Computed properties of VPb2 (P6222)

This crystal was built from VGe2 (P6222) by replacing Ge by Pb.

Structure relaxed by r2SCAN in our DFT code. Relaxed separately: the hybrid HSE06 (our DFT code) and PBEsol (our DFT code).

Computing times, on virtual CPUs of a shared AMD EPYC server
Method | k-points | One run
r2SCAN (our DFT code) | 7×7×5 | 2.3 min on 1 CPU
r2SCAN (VASP) | 7×7×5 | not given
PBEsol (our DFT code) | 7×7×5 | 57 s on 1 CPU
r2SCAN+rVV10 (our DFT code) | 7×7×5 | 79 s on 1 CPU
rMS-RPBEl (VASP) | 7×7×5 | not given
HSE06 (our DFT code) | 7×7×5 | 76 s on 16 CPUs
HSE12 (our DFT code) | 7×7×5 | 95 s on 16 CPUs
One run is the wall time to compute the 9-atom cell from scratch, at fixed geometry with those k-points, plus any analysis of its bands, orbitals and charges, which differs between methods.

A machine-learned potential finds that this structure, once disturbed, distorts and gains at least 120 meV per atom. r2SCAN tends to overstate a metal's moments. HSE06 tends to make a metal's bands too wide and its moments too large, so a GGA is often nearer to measurement. The density of states is a broadened average over interpolated bands, and can be 20% or more from the value at the Fermi level itself. Bulk VPb2 was computed with parallel spins. At its relaxed geometry under PBEsol, the lower of two antiparallel starts ends about 70 meV per magnetic atom lower, so the moment, gap and stability given are not the ground state's. That test may not hold for r2SCAN, which finds much larger moments.

Property | r2SCAN | HSE06 | PBEsol
Formation energy (eV/atom) | 0.407 | 0.223 | 0.528
Spin moment per atom (μB) | 1.08 | 1.13 | 0.40
Volume per atom (Å³) | 24.94 | 25.74 | 22.07
Density of states at E_F (states/eV per atom) | 1.12 | 0.41 | 0.77

It has no band gap in r2SCAN, and the states at the Fermi level are mainly V d. It has none in HSE06 or HSE12 either. AM05 in the program VASP disagrees on the density of states at E_F, giving 1.46 states/eV per atom. Local-orbital LDA in the program CP2K disagrees on the density of states at E_F, giving 1.43 states/eV per atom.

At 0 K, the machine-learned potential MACE-MPA-0 finds no imaginary vibration in a supercell of 72 atoms. In r2SCAN it is unstable against its elements.

Hexagonal, P6222 (No. 180), with a = 5.617 Å, c = 8.215 Å
V 3c (1/2, 0, 0)
Pb 6i (0.1710, 0.3420, 0)